Crystal record: CsZnF3 (Pm-3m)

This crystal was modelled from KMgF3 (Pm-3m) by replacing K by Cs, then replacing Mg by Zn.

r2SCAN: meta-GGA DFT (our DFT code), gave the structure
G0W0@PBE: many-body GW (VASP), at the r2SCAN geometry
PBEsol: plane-wave DFT (our DFT code), relaxed for itself

Computing times, on virtual CPUs of a shared Intel Xeon (Granite Rapids) server
Method | k-points | One run
r2SCAN (our DFT code) | 6×6×6 | 6.2 s on 1 CPU
PBEsol (our DFT code) | 6×6×6 | 2.3 s on 1 CPU
SCAN (VASP) | 6×6×6 | not given
HSE03 (VASP) | 4×4×4 | not given
G0W0@PBE (VASP) | 3×3×3 | not given
One run is the wall time to compute the 5-atom cell from scratch, at fixed geometry with those k-points, plus any analysis of its bands, orbitals and charges, which differs between methods.

The G0W0@PBE k-mesh misses a band edge, which was reached by a step of 0.41 eV along the r2SCAN bands.

data_CsZnF3
_symmetry_space_group_name_H-M 'Pm-3m'
_symmetry_Int_Tables_number 221
_cell_length_a 4.217
_cell_length_b 4.217
_cell_length_c 4.217
_cell_angle_alpha 90
_cell_angle_beta 90
_cell_angle_gamma 90
loop_
_atom_site_label
_atom_site_fract_x
_atom_site_fract_y
_atom_site_fract_z
F1 0 0 0.5
Zn1 0 0 0
Cs1 0.5 0.5 0.5

Zn has 6 F at 2.11 Å.

At 0 K, r2SCAN finds no imaginary vibration at the zone centre, though the machine-learned potential PET-MAD-S 1.6 finds it unstable, with imaginary vibration in a supercell of 40 atoms (down to 57i cm⁻¹).

Band gap (eV): r2SCAN gives 4.62, G0W0@PBE gives 6.89, PBEsol gives 3.71
Formation energy (eV/atom): r2SCAN gives −2.751, PBEsol gives −2.497
Volume per atom (Å³): r2SCAN gives 15.00, PBEsol gives 14.84
Mean static permittivity: r2SCAN gives 9.6, PBEsol gives 10.4
Bulk modulus (GPa): PBEsol gives 76
Harmonic-mean electron mass (m_e): r2SCAN gives 0.418, PBEsol gives 0.394

In r2SCAN the gap is indirect; the valence edge is mainly F p and Zn d; the conduction edge is mainly Zn s and Cs s.